Relaxed structures: AlSiP

In AlSiP, a fraction x of the P atoms was replaced by As. Every composition used one cell of 12 atoms with 4 of these sites, and the atoms and the lattice relaxed.

AlSiP (Cm), relaxed in r2SCAN (our DFT code):
{"group": "Cm", "cell": {"a": 6.689, "b": 3.866, "c": 9.531, "beta": 90.02}, "sites": [["Al", "2a", 0, 0, 0.0001], ["Al", "2a", 0.1667, 0.5, 0.3333], ["P", "2a", 0.1666, 0.5, 0.0865], ["P", "2a", 0.3333, 0, 0.4183], ["Si", "2a", 0.3334, 0, 0.6587], ["Si", "2a", 0.5, 0.5, 0.7403]]}

AlSiP (Cm), relaxed in AM05 (VASP):
{"group": "Cm", "cell": {"a": 6.681, "b": 3.862, "c": 9.523, "beta": 90.03}, "sites": [["Al", "2a", 0.0001, 0, 0], ["Al", "2a", 0.1667, 0.5, 0.3333], ["P", "2a", 0.1666, 0.5, 0.0864], ["P", "2a", 0.3332, 0, 0.4186], ["Si", "2a", 0.3334, 0, 0.6587], ["Si", "2a", 0.5, 0.5, 0.7402]]}

AlSiP (Cm), relaxed in r2SCAN+D3(BJ) (our DFT code):
{"group": "Cm", "cell": {"a": 6.662, "b": 3.85, "c": 9.493, "beta": 90.02}, "sites": [["Al", "2a", 0, 0, 0.0001], ["Al", "2a", 0.1667, 0.5, 0.3332], ["P", "2a", 0.1666, 0.5, 0.0864], ["P", "2a", 0.3333, 0, 0.4183], ["Si", "2a", 0.3334, 0, 0.6588], ["Si", "2a", 0.5, 0.5, 0.7404]]}

Al4Si4AsP3 (Cm), relaxed in PBEsol (our DFT code):
{"group": "Cm", "cell": {"a": 20.297, "b": 3.881, "c": 6.713, "beta": 109.28}, "sites": [["Al", "2a", 0.1669, 0.5, 0.9994], ["Al", "2a", 0.1695, 0, 0.5036], ["Al", "2a", 0.498, 0, 0.5055], ["Al", "2a", 0.4987, 0.5, 0.9912], ["As", "2a", 0.0431, 0, 0.3759], ["P", "2a", 0.0437, 0.5, 0.8777], ["P", "2a", 0.2096, 0.5, 0.375], ["P", "2a", 0.2102, 0, 0.8782], ["Si", "2a", 0.3287, 0.5, 0.4946], ["Si", "2a", 0.33, 0, 0.9973], ["Si", "2a", 0.3694, 0, 0.3709], ["Si", "2a", 0.3695, 0.5, 0.8679]]}

Al4Si4AsP3 (Cm), relaxed in r2SCAN+D3(BJ) (our DFT code):
{"group": "Cm", "cell": {"a": 20.243, "b": 3.871, "c": 6.699, "beta": 109.3}, "sites": [["Al", "2a", 0.1668, 0.5, 0.9994], ["Al", "2a", 0.1693, 0, 0.5033], ["Al", "2a", 0.4981, 0, 0.5052], ["Al", "2a", 0.4989, 0.5, 0.9918], ["As", "2a", 0.0431, 0, 0.376], ["P", "2a", 0.0436, 0.5, 0.8775], ["P", "2a", 0.2095, 0.5, 0.3751], ["P", "2a", 0.21, 0, 0.8779], ["Si", "2a", 0.3288, 0.5, 0.4948], ["Si", "2a", 0.3299, 0, 0.9971], ["Si", "2a", 0.3695, 0, 0.3709], ["Si", "2a", 0.3696, 0.5, 0.8682]]}

Al2Si2AsP (Cm), relaxed in PBEsol (our DFT code):
{"group": "Cm", "cell": {"a": 20.424, "b": 3.905, "c": 6.754, "beta": 109.28}, "sites": [["Al", "2a", 0.1649, 0, 0.5047], ["Al", "2a", 0.1681, 0.5, 0.9948], ["Al", "2a", 0.4982, 0, 0.4899], ["Al", "2a", 0.4985, 0.5, 0.0071], ["As", "2a", 0.0421, 0.5, 0.8738], ["As", "2a", 0.2098, 0.5, 0.3772], ["P", "2a", 0.0428, 0, 0.3783], ["P", "2a", 0.2099, 0, 0.8758], ["Si", "2a", 0.3289, 0, 0.9943], ["Si", "2a", 0.3334, 0.5, 0.501], ["Si", "2a", 0.3702, 0.5, 0.8733], ["Si", "2a", 0.3703, 0, 0.3671]]}

Al2Si2AsP (Cm), relaxed in AM05 (VASP):
{"group": "Cm", "cell": {"a": 20.447, "b": 3.91, "c": 6.763, "beta": 109.29}, "sites": [["Al", "2a", 0.1649, 0, 0.5048], ["Al", "2a", 0.1682, 0.5, 0.9947], ["Al", "2a", 0.4982, 0, 0.4897], ["Al", "2a", 0.4985, 0.5, 0.0072], ["As", "2a", 0.0421, 0.5, 0.8737], ["As", "2a", 0.2099, 0.5, 0.3772], ["P", "2a", 0.0427, 0, 0.3783], ["P", "2a", 0.21, 0, 0.8759], ["Si", "2a", 0.3289, 0, 0.9943], ["Si", "2a", 0.3335, 0.5, 0.501], ["Si", "2a", 0.3702, 0.5, 0.8733], ["Si", "2a", 0.3702, 0, 0.3671]]}

Al2Si2AsP (Cm), relaxed in r2SCAN+D3(BJ) (our DFT code):
{"group": "Cm", "cell": {"a": 20.367, "b": 3.895, "c": 6.739, "beta": 109.31}, "sites": [["Al", "2a", 0.1649, 0, 0.5044], ["Al", "2a", 0.168, 0.5, 0.995], ["Al", "2a", 0.4984, 0, 0.4906], ["Al", "2a", 0.4986, 0.5, 0.0066], ["As", "2a", 0.0423, 0.5, 0.874], ["As", "2a", 0.2096, 0.5, 0.3769], ["P", "2a", 0.0427, 0, 0.378], ["P", "2a", 0.2097, 0, 0.8757], ["Si", "2a", 0.3289, 0, 0.9945], ["Si", "2a", 0.3332, 0.5, 0.5007], ["Si", "2a", 0.3703, 0.5, 0.8731], ["Si", "2a", 0.3704, 0, 0.3675]]}

Al4Si4As3P (Cm), relaxed in PBEsol (our DFT code):
{"group": "Cm", "cell": {"a": 20.561, "b": 3.928, "c": 6.793, "beta": 109.25}, "sites": [["Al", "2a", 0.1679, 0, 0.5087], ["Al", "2a", 0.1683, 0.5, 0.9942], ["Al", "2a", 0.4962, 0, 0.4951], ["Al", "2a", 0.4972, 0.5, 0.9982], ["As", "2a", 0.0426, 0.5, 0.8746], ["As", "2a", 0.0428, 0, 0.3776], ["As", "2a", 0.2101, 0.5, 0.3762], ["P", "2a", 0.2109, 0, 0.8784], ["Si", "2a", 0.3295, 0, 0.9958], ["Si", "2a", 0.3326, 0.5, 0.4995], ["Si", "2a", 0.3695, 0, 0.368], ["Si", "2a", 0.3696, 0.5, 0.871]]}

Al4Si4As3P (Cm), relaxed in r2SCAN+D3(BJ) (our DFT code):
{"group": "Cm", "cell": {"a": 20.499, "b": 3.917, "c": 6.777, "beta": 109.28}, "sites": [["Al", "2a", 0.1677, 0, 0.5081], ["Al", "2a", 0.1682, 0.5, 0.9946], ["Al", "2a", 0.4965, 0, 0.4955], ["Al", "2a", 0.4974, 0.5, 0.9983], ["As", "2a", 0.0427, 0.5, 0.8748], ["As", "2a", 0.0428, 0, 0.3774], ["As", "2a", 0.2099, 0.5, 0.3761], ["P", "2a", 0.2107, 0, 0.878], ["Si", "2a", 0.3295, 0, 0.9958], ["Si", "2a", 0.3325, 0.5, 0.4994], ["Si", "2a", 0.3697, 0.5, 0.871], ["Si", "2a", 0.3697, 0, 0.3683]]}

AlSiAs (Cm), relaxed in r2SCAN (our DFT code):
{"group": "Cm", "cell": {"a": 6.847, "b": 3.957, "c": 9.778, "beta": 90.03}, "sites": [["Al", "2a", 0, 0, 0.9941], ["Al", "2a", 0.1667, 0.5, 0.3327], ["As", "2a", 0.1666, 0.5, 0.0837], ["As", "2a", 0.3333, 0, 0.4204], ["Si", "2a", 0, 0, 0.741], ["Si", "2a", 0.3334, 0, 0.6653]]}

AlSiAs (Cm), relaxed in PBEsol (our DFT code):
{"group": "Cm", "cell": {"a": 6.835, "b": 3.952, "c": 9.771, "beta": 90.04}, "sites": [["Al", "2a", 0.0001, 0, 0.9935], ["Al", "2a", 0.1667, 0.5, 0.3327], ["As", "2a", 0.1666, 0.5, 0.0835], ["As", "2a", 0.3332, 0, 0.4209], ["Si", "2a", 0, 0, 0.7408], ["Si", "2a", 0.3335, 0, 0.6657]]}

AlSiAs (Cm), relaxed in AM05 (VASP):
{"group": "Cm", "cell": {"a": 6.847, "b": 3.959, "c": 9.787, "beta": 90.04}, "sites": [["Al", "2a", 0, 0, 0.9934], ["Al", "2a", 0.1667, 0.5, 0.3327], ["As", "2a", 0.1666, 0.5, 0.0835], ["As", "2a", 0.3332, 0, 0.4211], ["Si", "2a", 0, 0, 0.7407], ["Si", "2a", 0.3335, 0, 0.6658]]}

AlSiAs (Cm), relaxed in r2SCAN+D3(BJ) (our DFT code):
{"group": "Cm", "cell": {"a": 6.818, "b": 3.941, "c": 9.738, "beta": 90.03}, "sites": [["Al", "2a", 0, 0, 0.994], ["Al", "2a", 0.1667, 0.5, 0.3327], ["As", "2a", 0.1666, 0.5, 0.0837], ["As", "2a", 0.3333, 0, 0.4204], ["Si", "2a", 0, 0, 0.741], ["Si", "2a", 0.3334, 0, 0.6653]]}
